Relaxed structures: Nb2SC

In Nb2SC, every S atom was replaced by O, Se or Te. Each began in the structure of Nb2SC, and the atoms and the lattice relaxed within its symmetry.

Nb2TeC (Imm2), relaxed in PBEsol:
{"group": "Imm2", "cell": {"a": 3.186, "b": 3.311, "c": 12.189}, "sites": [["C", "2b", 0, 0.5, 0.167], ["Nb", "2a", 0, 0, 0.5349], ["Nb", "2b", 0, 0.5, 0.722], ["Te", "2a", 0, 0, 0.9109]]}

Nb2SeC (Imm2), held on the lattice of Nb2SC, relaxed in PBEsol:
{"group": "Imm2", "cell": {"a": 3.039, "b": 3.157, "c": 10.993}, "sites": [["C", "2b", 0, 0.5, 0.1677], ["Nb", "2a", 0, 0, 0.5195], ["Nb", "2b", 0, 0.5, 0.7342], ["Se", "2a", 0, 0, 0.9133]]}
